Relaxed structures: MgPd2Ag

The crystal structure of MgPd2Ag was changed from P4/mmm to F-43m or Fm-3m. The composition was held, and the atoms and the lattice relaxed within each structure's symmetry.

MgPd2Ag (P4/mmm), relaxed in r2SCAN (our DFT code):
{"group": "P4/mmm", "cell": {"a": 4.179, "c": 3.624}, "sites": [["Ag", "1c", 0.5, 0.5, 0], ["Mg", "1a", 0, 0, 0], ["Pd", "2e", 0, 0.5, 0.5]]}

MgPd2Ag (P4/mmm), relaxed in PBEsol (our DFT code):
{"group": "P4/mmm", "cell": {"a": 4.068, "c": 3.741}, "sites": [["Ag", "1c", 0.5, 0.5, 0], ["Mg", "1a", 0, 0, 0], ["Pd", "2e", 0, 0.5, 0.5]]}

MgPd2Ag (P4/mmm), relaxed in AM05 (VASP):
{"group": "P4/mmm", "cell": {"a": 4.081, "c": 3.718}, "sites": [["Ag", "1c", 0.5, 0.5, 0], ["Mg", "1a", 0, 0, 0], ["Pd", "2e", 0, 0.5, 0.5]]}

MgPd2Ag (P4/mmm), relaxed in MS1 (VASP) (doubtful: it relaxed to a cell whose proportions differ from the given one's by over 8%):
{"group": "P4/mmm", "cell": {"a": 4.035, "c": 3.83}, "sites": [["Ag", "1c", 0.5, 0.5, 0], ["Mg", "1a", 0, 0, 0], ["Pd", "2e", 0, 0.5, 0.5]]}

MgPd2Ag (P4/mmm), relaxed in r2SCAN+D3(BJ) (our DFT code):
{"group": "P4/mmm", "cell": {"a": 4.145, "c": 3.603}, "sites": [["Ag", "1c", 0.5, 0.5, 0], ["Mg", "1a", 0, 0, 0], ["Pd", "2e", 0, 0.5, 0.5]]}

MgPd2Ag (P4/mmm), relaxed in HSE06 (our DFT code):
{"group": "P4/mmm", "cell": {"a": 4.214, "c": 3.604}, "sites": [["Ag", "1c", 0.5, 0.5, 0], ["Mg", "1a", 0, 0, 0], ["Pd", "2e", 0, 0.5, 0.5]]}

MgPd2Ag (P4/mmm), relaxed in optB88-vdW (SIESTA):
{"group": "P4/mmm", "cell": {"a": 4.197, "c": 3.691}, "sites": [["Ag", "1c", 0.5, 0.5, 0], ["Mg", "1a", 0, 0, 0], ["Pd", "2e", 0, 0.5, 0.5]]}

MgPd2Ag (F-43m), unstable to distortion according to a learned potential, relaxed in PBEsol (our DFT code):
{"group": "F-43m", "cell": {"a": 6.303}, "sites": [["Ag", "4d", 0.25, 0.25, 0.75], ["Mg", "4a", 0, 0, 0], ["Pd", "4b", 0, 0, 0.5], ["Pd", "4c", 0.25, 0.25, 0.25]]}

MgPd2Ag (F-43m), unstable to distortion according to a learned potential, relaxed in HSE06 (our DFT code):
{"group": "F-43m", "cell": {"a": 6.372}, "sites": [["Ag", "4d", 0.25, 0.25, 0.75], ["Mg", "4a", 0, 0, 0], ["Pd", "4b", 0, 0, 0.5], ["Pd", "4c", 0.25, 0.25, 0.25]]}

MgPd2Ag (F-43m), unstable to distortion according to a learned potential, relaxed in optB88-vdW (SIESTA):
{"group": "F-43m", "cell": {"a": 6.405}, "sites": [["Ag", "4d", 0.25, 0.25, 0.75], ["Mg", "4a", 0, 0, 0], ["Pd", "4b", 0, 0, 0.5], ["Pd", "4c", 0.25, 0.25, 0.25]]}

MgPd2Ag (Fm-3m), relaxed in PBEsol (our DFT code):
{"group": "Fm-3m", "cell": {"a": 6.287}, "sites": [["Ag", "4b", 0, 0, 0.5], ["Mg", "4a", 0, 0, 0], ["Pd", "8c", 0.25, 0.25, 0.25]]}

MgPd2Ag (Fm-3m), relaxed in AM05 (VASP):
{"group": "Fm-3m", "cell": {"a": 6.285}, "sites": [["Ag", "4b", 0, 0, 0.5], ["Mg", "4a", 0, 0, 0], ["Pd", "8c", 0.25, 0.25, 0.25]]}

MgPd2Ag (Fm-3m), relaxed in MS1 (VASP):
{"group": "Fm-3m", "cell": {"a": 6.305}, "sites": [["Ag", "4b", 0, 0, 0.5], ["Mg", "4a", 0, 0, 0], ["Pd", "8c", 0.25, 0.25, 0.25]]}

MgPd2Ag (Fm-3m), relaxed in r2SCAN+D3(BJ) (our DFT code):
{"group": "Fm-3m", "cell": {"a": 6.282}, "sites": [["Ag", "4b", 0, 0, 0.5], ["Mg", "4a", 0, 0, 0], ["Pd", "8c", 0.25, 0.25, 0.25]]}

MgPd2Ag (Fm-3m), relaxed in HSE06 (our DFT code):
{"group": "Fm-3m", "cell": {"a": 6.354}, "sites": [["Ag", "4b", 0, 0, 0.5], ["Mg", "4a", 0, 0, 0], ["Pd", "8c", 0.25, 0.25, 0.25]]}

MgPd2Ag (Fm-3m), relaxed in optB88-vdW (SIESTA):
{"group": "Fm-3m", "cell": {"a": 6.39}, "sites": [["Ag", "4b", 0, 0, 0.5], ["Mg", "4a", 0, 0, 0], ["Pd", "8c", 0.25, 0.25, 0.25]]}
